Computed properties of C18H10Cl2O2Se2 (P21/c)

This crystal was derived from C18H10Cl2O2S2 (P21/c) by replacing S by Se.

How was it computed?
We optimised the atoms and lattice with plane-wave HSE06+D3 in VASP, keeping the symmetry. For comparison we relaxed it with r2SCAN+D3(BJ) (our DFT code).

Computing times, on virtual CPUs of a shared AMD EPYC server
Method | k-points | One run
HSE06+D3 (VASP) | 4×2×2 | not given
r2SCAN+D3(BJ) (our DFT code) | 5×2×2 | 3 min on 6 CPUs
mTASK (VASP) | 5×2×2 | not given
r2SCAN+D4 (our DFT code) | 5×2×2 | 66 s on 8 CPUs
DSH (our DFT code) | 3×1×1 | 92 s on 2 CPUs
One run is the wall time to compute the 68-atom cell from scratch, at fixed geometry with those k-points, plus any analysis of its bands, orbitals and charges, which differs between methods. One run of DSH (our DFT code) leaves out the run for its permittivity. Semilocal runs correct the energies, forces and stresses of HSE06+D3 (VASP) for a coarse k-mesh, and a single run's time leaves them out.

The formation energy's elemental references include diamond-cubic C. HSE06+D3 (VASP): In tests on layered crystals, this functional mostly had a layer's own lattice within 1%, but put the layers 2 to 3% too far apart. The HSE06+D3 k-mesh is coarse, which can put its gap about 0.05 eV off.

Where are the atoms?
data_C18H10Cl2O2Se2
_symmetry_space_group_name_H-M 'P21/c'
_symmetry_Int_Tables_number 14
_cell_length_a 4.758
_cell_length_b 16.316
_cell_length_c 10.419
_cell_angle_alpha 90
_cell_angle_beta 95.3
_cell_angle_gamma 90
loop_
_atom_site_label
_atom_site_fract_x
_atom_site_fract_y
_atom_site_fract_z
H1 0.3427 0.0196 0.3642
H2 0.6155 0.2575 0.1247
H3 0.3296 0.1834 0.2507
H4 0.0359 0.2342 0.3068
H5 0.3408 0.2215 0.411
C1 0.4006 0.4618 0.2708
C2 0.5784 0.4631 0.1733
C3 0.375 0.313 0.2662
C4 0.5535 0.3143 0.1681
C5 0.3004 0.3884 0.3188
C6 0.0794 0.4876 0.4536
C7 0.6526 0.3881 0.1234
C8 0.2655 0.2334 0.3107
C9 0.1181 0.3998 0.423
O1 0.0032 0.3464 0.4826
Se1 0.7307 0.0581 0.1503
Cl1 0.8671 0.3863 0.0002

What does the calculation predict?
Property | HSE06+D3 | r2SCAN+D3(BJ)
Band gap (eV) | 1.91 | 1.26
Formation energy (eV/atom) | n/a | −0.126
Volume per atom (Å³) | 11.84 | 11.35
Harmonic-mean electron mass (m_e) | n/a | 2.056

In HSE06+D3 the gap is direct; the valence edge is mainly Se p and C p; the conduction edge is mainly C p and O p. The hybrid DSH in our DFT code disagrees on the band gap, giving 2.78 eV. mTASK in the program VASP disagrees on the harmonic-mean electron mass, giving 2.580 m_e. Local-orbital LDA in the program SIESTA has no result, as its relaxation didn't settle in 14 steps. The machine-learned potential SevenNet-0+D3(BJ) has no result, as it relaxes the crystal to another structure.

What is known of its stability?
At 0 K, rVV10 in our DFT code finds no imaginary vibration at the zone centre.